Crystal record: K2Bi2O5 (P1)

This crystal was derived from Cs2Bi2O5 (P1) by replacing Cs by K.

The geometry is from PBEsol (our DFT code, 420 eV cutoff). Single-point runs followed with the hybrid HSE06 (our DFT code). Values from the machine-learned potential MACE-MPA-0 follow a separate relaxation.

Computing times, on virtual CPUs of a shared AMD EPYC server
Method | k-points | One run
PBEsol (our DFT code) | 5×5×4 | 59 s on 1 CPU
r2SCAN (our DFT code) | 5×5×4 | 52 s on 1 CPU
DD-RSH-CAM (VASP) | 3×3×2 | not given
HSE06 (our DFT code) | 3×3×2 | 44 s on 1 CPU
MACE-MPA-0 | n/a | under 1 s on 1 CPU
One run is the wall time to compute the 9-atom cell from scratch, at fixed geometry with those k-points, plus any analysis of its bands, orbitals and charges, which differs between methods. One run of DD-RSH-CAM (VASP) leaves out the run for its permittivity.

Spin-orbit coupling is left out of the properties listed below, though the crystal holds Bi.

The crystal is triclinic (P1). Its primitive cell in fractional coordinates:
a, b, c = 5.845, 6.09, 6.332 Å; α, β, γ = 65.55°, 67.62°, 62.71°
O 0.0623 0.446 0.8376
O 0.1062 0.8785 0.4732
O 0.4777 0.591 0.8627
O 0.5868 0.0612 0.8321
O 0.6988 0.781 0.3911
K 0.023 0.9813 0.9931
K 0.3004 0.2307 0.2105
Bi 0.4369 0.5212 0.5792
Bi 0.775 0.7679 0.6871

K has 5 O at 2.55 to 3.02 Å; Bi has 5 O at 2.01 to 2.51 Å.

At 0 K, PBEsol finds no imaginary vibration at the zone centre, though MACE-MPA-0 finds a vibration that is very soft or unstable.

Property | Method and value
Band gap (eV) | PBEsol gives 1.86, HSE06 gives 3.09
Formation energy (eV/atom) | PBEsol gives −1.270, MACE-MPA-0 gives −1.396
Volume per atom (Å³) | PBEsol gives 19.69, MACE-MPA-0 gives 21.06
Mean static permittivity | PBEsol gives 10.9
Bulk modulus (GPa) | PBEsol gives 26, MACE-MPA-0 gives 24
Harmonic-mean electron mass (m_e) | PBEsol gives 2.109

In PBEsol the gap is indirect; the valence edge is mainly O p; the conduction edge is mainly O p and Bi s. The hybrid DD-RSH-CAM in the program VASP disagrees on the band gap, giving 4.56 eV.